Relaxed structures: Y2ScCu3

One point defect at a time was put into Y2ScCu3: Sc vacancy; Y vacancy. The perfect cell has 24 atoms. Its lattice was held, and the atoms relaxed.

Y2ScCu3 (P4/mmm), relaxed in r2SCAN+rVV10:
{"group": "P4/mmm", "cell": {"a": 3.379, "c": 10.1}, "sites": [["Cu", "1d", 0.5, 0.5, 0.5], ["Cu", "2h", 0.5, 0.5, 0.1426], ["Sc", "1a", 0, 0, 0], ["Y", "2g", 0, 0, 0.3259]]}

A neutral Sc vacancy in Y2ScCu3 (P4/mmm), 24-atom cell, relaxed in r2SCAN:
{"group": "I4/mmm", "cell": {"a": 6.787, "c": 20.275}, "sites": [["Cu", "8f", 0.25, 0.25, 0.25], ["Cu", "16m", 0.2233, 0.2233, 0.4241], ["Sc", "2b", 0, 0, 0.5], ["Sc", "4c", 0, 0.5, 0], ["Y", "4e", 0, 0, 0.1397], ["Y", "4e", 0, 0, 0.329], ["Y", "8g", 0, 0.5, 0.1639]]}

A neutral Sc vacancy in Y2ScCu3 (P4/mmm), 24-atom cell, relaxed in PBEsol:
{"group": "I4/mmm", "cell": {"a": 6.72, "c": 20.059}, "sites": [["Cu", "8f", 0.25, 0.25, 0.25], ["Cu", "16m", 0.2259, 0.2259, 0.4246], ["Sc", "2b", 0, 0, 0.5], ["Sc", "4c", 0, 0.5, 0], ["Y", "4e", 0, 0, 0.1407], ["Y", "4e", 0, 0, 0.33], ["Y", "8g", 0, 0.5, 0.1642]]}

A neutral Sc vacancy in Y2ScCu3 (P4/mmm), 24-atom cell, relaxed in r2SCAN+rVV10:
{"group": "I4/mmm", "cell": {"a": 6.757, "c": 20.199}, "sites": [["Cu", "8f", 0.25, 0.25, 0.25], ["Cu", "16m", 0.2242, 0.2242, 0.4244], ["Sc", "2b", 0, 0, 0.5], ["Sc", "4c", 0, 0.5, 0], ["Y", "4e", 0, 0, 0.1399], ["Y", "4e", 0, 0, 0.3293], ["Y", "8g", 0, 0.5, 0.1639]]}

A neutral Y vacancy in Y2ScCu3 (P4/mmm), 24-atom cell, relaxed in r2SCAN (doubtful: the result may have an error that comes from the set-up or the analysis):
{"group": "I4mm", "cell": {"a": 6.787, "c": 20.275}, "sites": [["Cu", "8c", 0.2123, 0.2123, 0.5647], ["Cu", "8c", 0.2138, 0.2138, 0.7532], ["Cu", "8c", 0.2156, 0.2156, 0.937], ["Sc", "2a", 0, 0, 0.0296], ["Sc", "2a", 0, 0, 0.4739], ["Sc", "4b", 0, 0.5, 0.0022], ["Y", "2a", 0, 0, 0.2947], ["Y", "2a", 0, 0, 0.6575], ["Y", "2a", 0, 0, 0.8451], ["Y", "4b", 0, 0.5, 0.1644], ["Y", "4b", 0, 0.5, 0.3417]]}

A neutral Y vacancy in Y2ScCu3 (P4/mmm), 24-atom cell, relaxed in PBEsol (doubtful: the result may have an error that comes from the set-up or the analysis):
{"group": "I4mm", "cell": {"a": 6.72, "c": 20.059}, "sites": [["Cu", "8c", 0.2122, 0.2122, 0.5651], ["Cu", "8c", 0.215, 0.215, 0.9368], ["Cu", "8c", 0.216, 0.216, 0.7527], ["Sc", "2a", 0, 0, 0.0307], ["Sc", "2a", 0, 0, 0.4742], ["Sc", "4b", 0, 0.5, 0.0019], ["Y", "2a", 0, 0, 0.2967], ["Y", "2a", 0, 0, 0.6582], ["Y", "2a", 0, 0, 0.8441], ["Y", "4b", 0, 0.5, 0.164], ["Y", "4b", 0, 0.5, 0.3416]]}

A neutral Y vacancy in Y2ScCu3 (P4/mmm), 24-atom cell, relaxed in r2SCAN+rVV10 (doubtful: the result may have an error that comes from the set-up or the analysis):
{"group": "I4mm", "cell": {"a": 6.757, "c": 20.199}, "sites": [["Cu", "8c", 0.2122, 0.2122, 0.5648], ["Cu", "8c", 0.2144, 0.2144, 0.753], ["Cu", "8c", 0.2154, 0.2154, 0.9369], ["Sc", "2a", 0, 0, 0.0305], ["Sc", "2a", 0, 0, 0.4736], ["Sc", "4b", 0, 0.5, 0.0021], ["Y", "2a", 0, 0, 0.2955], ["Y", "2a", 0, 0, 0.6576], ["Y", "2a", 0, 0, 0.8448], ["Y", "4b", 0, 0.5, 0.1641], ["Y", "4b", 0, 0.5, 0.3417]]}
